Computed properties of Sn6Ge5Pb (P3m1)

Sn6Ge5Pb was derived from Sn6Ge5Si (P3m1; itself made from Ge by substitution) by replacing Si by Pb.

How was it computed?
We optimised the atoms and lattice with plane-wave r2SCAN in VASP, keeping the symmetry. We then ran the hybrid HSE06 (VASP) on the result. For comparison we relaxed it with PBEsol (GPAW).

Computing times, on virtual CPUs of a shared Intel Xeon server
Method | k-points | One run
r2SCAN (VASP) | 8×8×2 | not given
r2SCAN (GPAW) | 8×8×2 | 13 min on 8 CPUs
PBEsol (GPAW) | 8×8×2 | 2 min on 6 CPUs
rSCAN (VASP) | 8×8×2 | not given
MS0 (VASP) | 8×8×2 | not given
HSE06 (VASP) | 8×8×2 | not given
One run is the wall time to compute the 12-atom cell from scratch, at fixed geometry with those k-points, plus any analysis of its bands, orbitals and charges, which differs between methods. HSE06 (VASP) takes its exact exchange from every second k-point along each axis.

A machine-learned potential finds that this structure, once disturbed, distorts and gains at least 8 meV per atom. HSE06 tends to make a metal's bands too wide and its moments too large, so a GGA is often nearer to measurement. The density of states is a broadened average over interpolated bands, and can be 20% or more from the value at the Fermi level itself.

What does the calculation predict?
Formation energy (eV/atom): r2SCAN gives 0.149, PBEsol gives 0.136
Volume per atom (Å³): r2SCAN gives 30.47, PBEsol gives 29.98
Density of states within 0.4 eV of E_F (states/eV per atom): r2SCAN gives 0.17, HSE06 gives 0.11, PBEsol gives 0.22

It has no band gap in r2SCAN. It has none in HSE06 either.

What is known of its stability?
At 0 K, the machine-learned potential PET-MAD-S 1.6 finds no imaginary vibration in a supercell of 48 atoms. In r2SCAN it is unstable against its elements.

Where are the atoms?
Trigonal, P3m1 (No. 156), with a = 4.393 Å, c = 21.885 Å
Pb 1b (1/3, 2/3, 0.1937)
Ge 1c (2/3, 1/3, 0.3654), 1b (1/3, 2/3, 0.6595), 1c (2/3, 1/3, 0.6901), 1b (1/3, 2/3, 0.8349), 1c (2/3, 1/3, 0.8044)
Sn 1c (2/3, 1/3, 0.0078), 1c (2/3, 1/3, 0.1361), 1b (1/3, 2/3, 0.3267), 1b (1/3, 2/3, 0.5376), 1c (2/3, 1/3, 0.4870), 1b (1/3, 2/3, 0.9569)